Relaxed structures: TiRu

Biaxial strain was applied to TiRu in the (001) plane. Positive strain is tensile. The atoms and the rest of the lattice relaxed, so that the only stress is the imposed one.

TiRu (Pm-3m), -0.8% biaxial strain in the (001) plane, relaxed in PBE (VASP):
{"group": "P4/mmm", "cell": {"a": 3.055, "c": 3.094}, "sites": [["Ru", "1d", 0.5, 0.5, 0.5], ["Ti", "1a", 0, 0, 0]]}

TiRu (Pm-3m), -1.6% biaxial strain in the (001) plane, relaxed in PBE (VASP):
{"group": "P4/mmm", "cell": {"a": 3.03, "c": 3.109}, "sites": [["Ru", "1d", 0.5, 0.5, 0.5], ["Ti", "1a", 0, 0, 0]]}

TiRu (Pm-3m), -2.4% biaxial strain in the (001) plane, relaxed in PBE (VASP):
{"group": "P4/mmm", "cell": {"a": 3.006, "c": 3.124}, "sites": [["Ru", "1d", 0.5, 0.5, 0.5], ["Ti", "1a", 0, 0, 0]]}

TiRu (Pm-3m), -2.4% biaxial strain in the (001) plane, other dimensions held, relaxed in PBE (VASP):
{"group": "P4/mmm", "cell": {"a": 3.006, "c": 3.08}, "sites": [["Ru", "1d", 0.5, 0.5, 0.5], ["Ti", "1a", 0, 0, 0]]}
